Relaxed structures: Pd6NiAu2Sn6

In Pd6NiAu2Sn6, one Sn atom in 18 (site 4 of 6) was replaced by Ga or In. All runs used one cell of 45 atoms, in which the atoms and the lattice relaxed.

Pd6NiAu2Sn6 (P3m1), relaxed in r2SCAN:
{"group": "P3m1", "cell": {"a": 4.423, "c": 16.739}, "sites": [["Au", "1c", "2/3", "1/3", 0.3316], ["Au", "1c", "2/3", "1/3", 0.9902], ["Ni", "1c", "2/3", "1/3", 0.6679], ["Pd", "1b", "1/3", "2/3", 0.0747], ["Pd", "1b", "1/3", "2/3", 0.4131], ["Pd", "1b", "1/3", "2/3", 0.7473], ["Pd", "1c", "2/3", "1/3", 0.1657], ["Pd", "1c", "2/3", "1/3", 0.5113], ["Pd", "1c", "2/3", "1/3", 0.8268], ["Sn", "1a", 0, 0, 0.1032], ["Sn", "1a", 0, 0, 0.4437], ["Sn", "1a", 0, 0, 0.7314], ["Sn", "1b", "1/3", "2/3", 0.2478], ["Sn", "1b", "1/3", "2/3", 0.5864], ["Sn", "1b", "1/3", "2/3", 0.909]]}

Pd6NiAu2Sn6 (P3m1), relaxed in PBEsol:
{"group": "P3m1", "cell": {"a": 4.405, "c": 16.572}, "sites": [["Au", "1c", "2/3", "1/3", 0.3323], ["Au", "1c", "2/3", "1/3", 0.991], ["Ni", "1c", "2/3", "1/3", 0.6677], ["Pd", "1b", "1/3", "2/3", 0.0749], ["Pd", "1b", "1/3", "2/3", 0.4134], ["Pd", "1b", "1/3", "2/3", 0.7469], ["Pd", "1c", "2/3", "1/3", 0.1658], ["Pd", "1c", "2/3", "1/3", 0.5103], ["Pd", "1c", "2/3", "1/3", 0.8265], ["Sn", "1a", 0, 0, 0.103], ["Sn", "1a", 0, 0, 0.4431], ["Sn", "1a", 0, 0, 0.7324], ["Sn", "1b", "1/3", "2/3", 0.2478], ["Sn", "1b", "1/3", "2/3", 0.5859], ["Sn", "1b", "1/3", "2/3", 0.909]]}

Pd6NiAu2Sn6 (P3m1), relaxed in HSE06:
{"group": "P3m1", "cell": {"a": 4.416, "c": 16.7}, "sites": [["Au", "1c", "2/3", "1/3", 0.0089], ["Au", "1c", "2/3", "1/3", 0.6684], ["Ni", "1c", "2/3", "1/3", 0.3323], ["Pd", "1b", "1/3", "2/3", 0.2533], ["Pd", "1b", "1/3", "2/3", 0.5872], ["Pd", "1b", "1/3", "2/3", 0.9236], ["Pd", "1c", "2/3", "1/3", 0.1723], ["Pd", "1c", "2/3", "1/3", 0.49], ["Pd", "1c", "2/3", "1/3", 0.8346], ["Sn", "1a", 0, 0, 0.2682], ["Sn", "1a", 0, 0, 0.5557], ["Sn", "1a", 0, 0, 0.8979], ["Sn", "1b", "1/3", "2/3", 0.091], ["Sn", "1b", "1/3", "2/3", 0.4137], ["Sn", "1b", "1/3", "2/3", 0.7528]]}

Ga substituting for Sn (site 4 of 6) in Pd6NiAu2Sn6 (P3m1), 1 in 18, relaxed in r2SCAN:
{"group": "P31m", "cell": {"a": 7.626, "c": 16.727}, "sites": [["Au", "3c", 0, 0.3344, 0.0098], ["Au", "3c", 0, 0.3482, 0.6665], ["Ga", "1a", 0, 0, 0.5493], ["Ni", "3c", 0, 0.3384, 0.3334], ["Pd", "3c", 0, 0.3251, 0.4903], ["Pd", "3c", 0, 0.3267, 0.8325], ["Pd", "3c", 0, 0.3348, 0.1735], ["Pd", "3c", 0, 0.6643, 0.9249], ["Pd", "3c", 0, 0.6695, 0.2535], ["Pd", "3c", 0, 0.6847, 0.5848], ["Sn", "1a", 0, 0, 0.2778], ["Sn", "1a", 0, 0, 0.9041], ["Sn", "2b", "1/3", "2/3", 0.268], ["Sn", "2b", "1/3", "2/3", 0.5604], ["Sn", "2b", "1/3", "2/3", 0.8915], ["Sn", "3c", 0, 0.6612, 0.4152], ["Sn", "3c", 0, 0.6668, 0.0915], ["Sn", "3c", 0, 0.6735, 0.7504]]}

Ga substituting for Sn (site 4 of 6) in Pd6NiAu2Sn6 (P3m1), 1 in 18, relaxed in PBEsol:
{"group": "P31m", "cell": {"a": 7.595, "c": 16.566}, "sites": [["Au", "3c", 0, 0.3352, 0.009], ["Au", "3c", 0, 0.346, 0.6661], ["Ga", "1a", 0, 0, 0.5498], ["Ni", "3c", 0, 0.3387, 0.3334], ["Pd", "3c", 0, 0.3247, 0.491], ["Pd", "3c", 0, 0.3285, 0.8327], ["Pd", "3c", 0, 0.3347, 0.1736], ["Pd", "3c", 0, 0.6652, 0.9248], ["Pd", "3c", 0, 0.6698, 0.2537], ["Pd", "3c", 0, 0.684, 0.5847], ["Sn", "1a", 0, 0, 0.2785], ["Sn", "1a", 0, 0, 0.9026], ["Sn", "2b", "1/3", "2/3", 0.2661], ["Sn", "2b", "1/3", "2/3", 0.5608], ["Sn", "2b", "1/3", "2/3", 0.8928], ["Sn", "3c", 0, 0.6601, 0.4156], ["Sn", "3c", 0, 0.6677, 0.0914], ["Sn", "3c", 0, 0.6721, 0.7505]]}

Ga substituting for Sn (site 4 of 6) in Pd6NiAu2Sn6 (P3m1), 1 in 18, relaxed in HSE06:
{"group": "P31m", "cell": {"a": 7.613, "c": 16.702}, "sites": [["Au", "3c", 0, 0.3349, 0.009], ["Au", "3c", 0, 0.3475, 0.6666], ["Ga", "1a", 0, 0, 0.5506], ["Ni", "3c", 0, 0.3381, 0.3336], ["Pd", "3c", 0, 0.3249, 0.8326], ["Pd", "3c", 0, 0.3262, 0.4914], ["Pd", "3c", 0, 0.3339, 0.1728], ["Pd", "3c", 0, 0.6637, 0.9235], ["Pd", "3c", 0, 0.6689, 0.2541], ["Pd", "3c", 0, 0.6825, 0.585], ["Sn", "1a", 0, 0, 0.2761], ["Sn", "1a", 0, 0, 0.907], ["Sn", "2b", "1/3", "2/3", 0.2679], ["Sn", "2b", "1/3", "2/3", 0.5593], ["Sn", "2b", "1/3", "2/3", 0.8913], ["Sn", "3c", 0, 0.662, 0.4152], ["Sn", "3c", 0, 0.6668, 0.0917], ["Sn", "3c", 0, 0.6738, 0.751]]}

In substituting for Sn (site 4 of 6) in Pd6NiAu2Sn6 (P3m1), 1 in 18, relaxed in r2SCAN:
{"group": "P31m", "cell": {"a": 7.669, "c": 16.672}, "sites": [["Au", "3c", 0, 0.3281, 0.6672], ["Au", "3c", 0, 0.3335, 0.0094], ["In", "1a", 0, 0, 0.5637], ["Ni", "3c", 0, 0.3344, 0.3326], ["Pd", "3c", 0, 0.3321, 0.1733], ["Pd", "3c", 0, 0.3332, 0.4898], ["Pd", "3c", 0, 0.3344, 0.8336], ["Pd", "3c", 0, 0.6615, 0.5863], ["Pd", "3c", 0, 0.6657, 0.2535], ["Pd", "3c", 0, 0.6672, 0.9242], ["Sn", "1a", 0, 0, 0.2654], ["Sn", "1a", 0, 0, 0.8955], ["Sn", "2b", "1/3", "2/3", 0.2709], ["Sn", "2b", "1/3", "2/3", 0.5541], ["Sn", "2b", "1/3", "2/3", 0.8969], ["Sn", "3c", 0, 0.665, 0.7515], ["Sn", "3c", 0, 0.6661, 0.0912], ["Sn", "3c", 0, 0.6727, 0.4147]]}

In substituting for Sn (site 4 of 6) in Pd6NiAu2Sn6 (P3m1), 1 in 18, relaxed in PBEsol:
{"group": "P31m", "cell": {"a": 7.638, "c": 16.511}, "sites": [["Au", "3c", 0, 0.3295, 0.6668], ["Au", "3c", 0, 0.3334, 0.0086], ["In", "1a", 0, 0, 0.5643], ["Ni", "3c", 0, 0.3347, 0.3327], ["Pd", "3c", 0, 0.3325, 0.1734], ["Pd", "3c", 0, 0.3328, 0.4906], ["Pd", "3c", 0, 0.334, 0.8336], ["Pd", "3c", 0, 0.6621, 0.5859], ["Pd", "3c", 0, 0.6659, 0.2537], ["Pd", "3c", 0, 0.6671, 0.9242], ["Sn", "1a", 0, 0, 0.2647], ["Sn", "1a", 0, 0, 0.8963], ["Sn", "2b", "1/3", "2/3", 0.2697], ["Sn", "2b", "1/3", "2/3", 0.5548], ["Sn", "2b", "1/3", "2/3", 0.8971], ["Sn", "3c", 0, 0.6653, 0.7515], ["Sn", "3c", 0, 0.6661, 0.0911], ["Sn", "3c", 0, 0.6725, 0.4151]]}

In substituting for Sn (site 4 of 6) in Pd6NiAu2Sn6 (P3m1), 1 in 18, relaxed in HSE06:
{"group": "P31m", "cell": {"a": 7.653, "c": 16.666}, "sites": [["Au", "3c", 0, 0.3278, 0.6671], ["Au", "3c", 0, 0.3331, 0.0087], ["In", "1a", 0, 0, 0.5636], ["Ni", "3c", 0, 0.3333, 0.3327], ["Pd", "3c", 0, 0.3315, 0.1726], ["Pd", "3c", 0, 0.3342, 0.4907], ["Pd", "3c", 0, 0.3343, 0.8335], ["Pd", "3c", 0, 0.6608, 0.5864], ["Pd", "3c", 0, 0.665, 0.2541], ["Pd", "3c", 0, 0.6671, 0.9233], ["Sn", "1a", 0, 0, 0.263], ["Sn", "1a", 0, 0, 0.896], ["Sn", "2b", "1/3", "2/3", 0.2718], ["Sn", "2b", "1/3", "2/3", 0.5536], ["Sn", "2b", "1/3", "2/3", 0.8974], ["Sn", "3c", 0, 0.6649, 0.752], ["Sn", "3c", 0, 0.6655, 0.0914], ["Sn", "3c", 0, 0.675, 0.4147]]}
